Computed properties of TaNbS3Se (P3m1)

TaNbS3Se was modelled from TaWS3Se (P3m1; itself made from WS2 by substitution) by replacing W by Nb.

Method
Structure relaxed by PBE+D3(BJ) in the program VASP.

Computing times, on virtual CPUs of a shared server
Method | k-points | One run
PBE+D3(BJ) (VASP) | 13×13×3 | 1.7 min on 1 CPU
One run is the wall time to compute the 6-atom cell from scratch, at fixed geometry with those k-points, plus any analysis of its bands, orbitals and charges, which differs between methods.

The density of states is a broadened average over interpolated bands, and can be 20% or more from the value at the Fermi level itself. The formation energy's elemental references include the S8 molecule.

Properties
Method | Formation energy (eV/atom) | Volume per atom (Å³) | Density of states at E_F (states/eV per atom)
PBE+D3(BJ) | −1.082 | 19.45 | 0.82

It has no band gap in PBE+D3(BJ), and the states at the Fermi level are mainly Nb d and Ta d.

Structure
The crystal is trigonal (P3m1). Its primitive cell in extended XYZ format, in Å:
6
Lattice="-3.3299 0 0 1.6649 2.8837 0 0 0 -12.1502" pbc="T T T"
S 0 1.922 -7.468
S -1.665 0.961 -1.531
S -1.665 0.961 -4.644
Se 0 1.922 -10.734
Ta 0 1.922 -3.089
Nb -1.665 0.961 -8.985